Relaxed structures: Li2AgCd

The outermost plane of Ag on both faces of a (100) film of Li2AgCd was replaced by Mg, Cu or Au. The film has 20 atoms in its cell. They relaxed, at the in-plane lattice that an earlier step gave it.

A (100) film of Li2AgCd, about 11 Å thick ({110} on the underlying cubic axes), relaxed in PBEsol (VASP):
20
Lattice="4.5746 0 0 0 6.4509 0 0 0 22.1523" pbc="T T F"
Li 2.287 0.097 6.503
Cd 0 1.652 6.495
Li 0 4.702 6.475
Ag 2.287 3.135 6.703
Ag 0 0.003 8.72
Cd 2.287 4.89 8.787
Li 2.287 1.593 8.94
Li 0 3.258 8.882
Cd 0 1.585 11.076
Ag 2.287 3.273 11.076
Li 0 4.904 11.076
Li 2.287 6.41 11.076
Li 2.287 1.593 13.213
Li 0 3.258 13.271
Ag 0 0.003 13.433
Cd 2.287 4.89 13.366
Ag 2.287 3.135 15.449
Li 2.287 0.097 15.649
Cd 0 1.652 15.657
Li 0 4.702 15.678

A (100) film of Li2AgCd, about 11 Å thick ({110} on the underlying cubic axes), with Mg for the outermost Ag, relaxed in PBEsol (VASP):
20
Lattice="4.5746 0 0 0 6.4509 0 0 0 22.2194" pbc="T T F"
Mg 2.287 3.194 6.218
Li 2.287 0.079 6.429
Cd 0 1.677 6.721
Li 0 4.873 6.693
Cd 2.287 4.789 8.673
Li 2.287 1.569 8.902
Ag 0 6.402 8.856
Li 0 3.268 9.029
Cd 0 1.572 11.11
Ag 2.287 3.273 11.11
Li 0 4.872 11.11
Li 2.287 6.316 11.11
Li 0 3.268 13.191
Li 2.287 1.569 13.318
Ag 0 6.402 13.363
Cd 2.287 4.789 13.547
Cd 0 1.677 15.498
Li 0 4.873 15.526
Li 2.287 0.079 15.79
Mg 2.287 3.194 16.001

A (100) film of Li2AgCd, about 11 Å thick ({110} on the underlying cubic axes), with Cu for the outermost Ag, relaxed in PBEsol (VASP):
20
Lattice="4.5746 0 0 0 6.4509 0 0 0 22.2194" pbc="T T F"
Li 2.287 0.214 6.564
Li 0 4.657 6.571
Cd 0 1.804 6.655
Cu 2.287 3.043 6.89
Cd 2.287 4.842 8.74
Ag 0 6.427 8.742
Li 2.287 1.576 9.014
Li 0 3.269 9.007
Cd 0 1.541 11.11
Ag 2.287 3.287 11.11
Li 0 4.92 11.11
Li 2.287 6.324 11.11
Li 2.287 1.576 13.205
Li 0 3.269 13.212
Cd 2.287 4.842 13.48
Ag 0 6.427 13.477
Cu 2.287 3.043 15.329
Cd 0 1.804 15.564
Li 0 4.657 15.648
Li 2.287 0.214 15.656

A (100) film of Li2AgCd, about 11 Å thick ({110} on the underlying cubic axes), with Au for the outermost Ag, relaxed in PBEsol (VASP):
20
Lattice="4.5746 0 0 0 6.4509 0 0 0 22.2194" pbc="T T F"
Cd 0 1.632 6.46
Li 0 4.627 6.467
Li 2.287 0.103 6.55
Au 2.287 3.104 6.833
Ag 0 0.03 8.726
Li 0 3.255 8.867
Cd 2.287 4.929 8.855
Li 2.287 1.606 8.976
Li 2.287 0.006 11.11
Cd 0 1.604 11.11
Ag 2.287 3.277 11.11
Li 0 4.92 11.11
Li 2.287 1.606 13.244
Li 0 3.255 13.353
Cd 2.287 4.929 13.364
Ag 0 0.03 13.493
Au 2.287 3.104 15.386
Li 2.287 0.103 15.669
Cd 0 1.632 15.759
Li 0 4.627 15.752
